Relaxed structures: C2Si

Biaxial strain was applied to C2Si in the (0001) plane. Positive strain is tensile. Indices refer to the conventional cell of the ordered crystal (P3m1). On the cubic axes of the simpler crystal in which Si and C aren't told apart, (0001) is of the type {111}. The atoms and the rest of the lattice relaxed, so that the only stress is the imposed one.

C2Si (P3m1), -1.2% biaxial strain in the (0001) plane, relaxed in PBE (VASP):
{"group": "P3m1", "cell": {"a": 2.906, "c": 7.23}, "sites": [["C", "1a", 0, 0, 0.9792], ["C", "1b", "1/3", "2/3", 0.3361], ["C", "1c", "2/3", "1/3", 0.6928], ["C", "1c", "2/3", "1/3", 0.9061], ["Si", "1a", 0, 0, 0.241], ["Si", "1b", "1/3", "2/3", 0.5947]]}

C2Si (P3m1), -2.4% biaxial strain in the (0001) plane, relaxed in PBE (VASP):
{"group": "P3m1", "cell": {"a": 2.871, "c": 7.249}, "sites": [["C", "1a", 0, 0, 0.9788], ["C", "1b", "1/3", "2/3", 0.3369], ["C", "1c", "2/3", "1/3", 0.6937], ["C", "1c", "2/3", "1/3", 0.9063], ["Si", "1a", 0, 0, 0.2402], ["Si", "1b", "1/3", "2/3", 0.5942]]}

C2Si (P3m1), -3.6% biaxial strain in the (0001) plane, relaxed in PBE (VASP):
{"group": "P3m1", "cell": {"a": 2.836, "c": 7.269}, "sites": [["C", "1a", 0, 0, 0.9784], ["C", "1b", "1/3", "2/3", 0.3378], ["C", "1c", "2/3", "1/3", 0.6946], ["C", "1c", "2/3", "1/3", 0.9064], ["Si", "1a", 0, 0, 0.2393], ["Si", "1b", "1/3", "2/3", 0.5936]]}

C2Si (P3m1), -3.6% biaxial strain in the (0001) plane, other dimensions held, relaxed in PBE (VASP):
{"group": "P3m1", "cell": {"a": 2.836, "c": 7.212}, "sites": [["C", "1a", 0, 0, 0.9785], ["C", "1b", "1/3", "2/3", 0.3374], ["C", "1c", "2/3", "1/3", 0.6943], ["C", "1c", "2/3", "1/3", 0.9067], ["Si", "1a", 0, 0, 0.2394], ["Si", "1b", "1/3", "2/3", 0.5936]]}
